Trigonal Ta2Nb3C5 from first principles

Ta2Nb3C5 was modelled from Ta2Nb3N5 (R-3m; itself made from NbN by substitution) by replacing N by C.

The geometry is from r2SCAN (500 eV cutoff) under symmetry constraints. Values from PBE and the machine-learned potential PET-MAD-S 1.6 follow a separate relaxation.

Computing times, on virtual CPUs of a shared Intel Xeon (Granite Rapids) server
Method | k-points | One run
r2SCAN | 12×12×12 | 3.2 min on 2 CPUs
PBE | 12×12×12 | 3.7 min on 1 CPU
r2SCAN+D3(BJ)-ATM | 12×12×12 | 2.8 min on 2 CPUs
PET-MAD-S 1.6 | n/a | under 1 s on 1 CPU
One run is the wall time to compute the 10-atom cell from scratch, at fixed geometry with those k-points, plus any analysis of its bands, orbitals and charges, which differs between methods.

The density of states is a broadened average over interpolated bands, and can be 20% or more from the value at the Fermi level itself. The formation energy's elemental references include diamond-cubic C.

The crystal is trigonal (R-3m). Its primitive cell in extended XYZ format, in Å:
10
Lattice="1.5819 2.7399 0 -1.5819 2.7399 0 0 -1.8266 12.9157" pbc="T T T"
C 0 3.653 5.164
C 0 1.827 2.557
C 0 0 0
C 0 1.827 10.359
C 0 0 7.752
Nb 0 0 3.87
Nb 0 3.653 9.046
Nb 0 1.827 6.458
Ta 0 3.653 1.294
Ta 0 0 11.622

At 0 K, PET-MAD-S 1.6 finds it unstable, with imaginary vibration in a supercell of 40 atoms (down to 71i cm⁻¹).

Property | Method and value
Formation energy (eV/atom) | r2SCAN gives −0.715, PBE gives −0.634, PET-MAD-S 1.6 gives −0.708
Volume per atom (Å³) | r2SCAN gives 11.20, PBE gives 11.25, PET-MAD-S 1.6 gives 11.25
Bulk modulus (GPa) | PET-MAD-S 1.6 gives 236
Density of states at E_F (states/eV per atom) | r2SCAN gives 0.34, PBE gives 0.36

It has no band gap in r2SCAN, and the states at the Fermi level are mainly Nb d, Ta d and C p.